Relaxed structures: In4AlAs4Sb

In In4AlAs4Sb, one Al atom in 5 was replaced by Ga or Cd. All runs used one cell of 50 atoms, in which the atoms and the lattice relaxed.

Ga substituting for Al in In4AlAs4Sb (I-4m2), 1 in 5, relaxed in r2SCAN:
{"group": "I-4", "cell": {"a": 9.649, "c": 30.594}, "sites": [["Al", "8g", 0.1001, 0.8001, 0.7501], ["As", "4e", 0, 0, 0.2078], ["As", "4e", 0, 0, 0.3927], ["As", "8g", 0.0999, 0.2999, 0.7078], ["As", "8g", 0.1, 0.3001, 0.8927], ["As", "8g", 0.1001, 0.2999, 0.1072], ["As", "8g", 0.1001, 0.2998, 0.2925], ["Ga", "2c", 0, 0.5, 0.25], ["In", "4f", 0, 0.5, 0.0572], ["In", "4f", 0, 0.5, 0.6574], ["In", "8g", 0.0998, 0.8001, 0.1573], ["In", "8g", 0.0999, 0.7999, 0.9428], ["In", "8g", 0.1, 0.8, 0.5572], ["In", "8g", 0.1003, 0.8, 0.3427], ["Sb", "2a", 0, 0, 0], ["Sb", "8g", 0.1, 0.3, 0.5]]}

Ga substituting for Al in In4AlAs4Sb (I-4m2), 1 in 5, relaxed in PBEsol:
{"group": "I-4", "cell": {"a": 9.619, "c": 30.53}, "sites": [["Al", "8g", 0.1003, 0.8001, 0.75], ["As", "4e", 0, 0, 0.2077], ["As", "4e", 0, 0, 0.3928], ["As", "8g", 0.0999, 0.2999, 0.7077], ["As", "8g", 0.0999, 0.3002, 0.2926], ["As", "8g", 0.1, 0.3002, 0.8928], ["As", "8g", 0.1001, 0.2998, 0.1072], ["Ga", "2c", 0, 0.5, 0.25], ["In", "4f", 0, 0.5, 0.0573], ["In", "4f", 0, 0.5, 0.6574], ["In", "8g", 0.0999, 0.8002, 0.1573], ["In", "8g", 0.0999, 0.7999, 0.9427], ["In", "8g", 0.0999, 0.8, 0.5573], ["In", "8g", 0.1003, 0.8, 0.3427], ["Sb", "2a", 0, 0, 0], ["Sb", "8g", 0.1, 0.3, 0.5]]}

Cd substituting for Al in In4AlAs4Sb (I-4m2), 1 in 5, relaxed in r2SCAN:
{"group": "I-4", "cell": {"a": 9.667, "c": 30.696}, "sites": [["Al", "8g", 0.094, 0.7993, 0.7491], ["As", "4e", 0, 0, 0.2077], ["As", "4e", 0, 0, 0.3942], ["As", "8g", 0.0975, 0.3002, 0.8935], ["As", "8g", 0.0992, 0.3006, 0.108], ["As", "8g", 0.1046, 0.3023, 0.7074], ["As", "8g", 0.1062, 0.2867, 0.2941], ["Cd", "2c", 0, 0.5, 0.25], ["In", "4f", 0, 0.5, 0.0582], ["In", "4f", 0, 0.5, 0.6574], ["In", "8g", 0.0979, 0.8022, 0.3426], ["In", "8g", 0.1009, 0.799, 0.5573], ["In", "8g", 0.1029, 0.8009, 0.9424], ["In", "8g", 0.1034, 0.8008, 0.1577], ["Sb", "2a", 0, 0, 0], ["Sb", "8g", 0.0997, 0.3008, 0.4999]]}

Cd substituting for Al in In4AlAs4Sb (I-4m2), 1 in 5, relaxed in PBEsol:
{"group": "I-4", "cell": {"a": 9.631, "c": 30.576}, "sites": [["Al", "8g", 0.0942, 0.7995, 0.7491], ["As", "4e", 0, 0, 0.2075], ["As", "4e", 0, 0, 0.3942], ["As", "8g", 0.0976, 0.3002, 0.8936], ["As", "8g", 0.0992, 0.3006, 0.1079], ["As", "8g", 0.1046, 0.3021, 0.7073], ["As", "8g", 0.1055, 0.2882, 0.2939], ["Cd", "2c", 0, 0.5, 0.25], ["In", "4f", 0, 0.5, 0.0582], ["In", "4f", 0, 0.5, 0.6573], ["In", "8g", 0.0978, 0.8021, 0.3427], ["In", "8g", 0.101, 0.7991, 0.5572], ["In", "8g", 0.1029, 0.8009, 0.9424], ["In", "8g", 0.1034, 0.8007, 0.1576], ["Sb", "2a", 0, 0, 0], ["Sb", "8g", 0.0997, 0.3009, 0.4999]]}
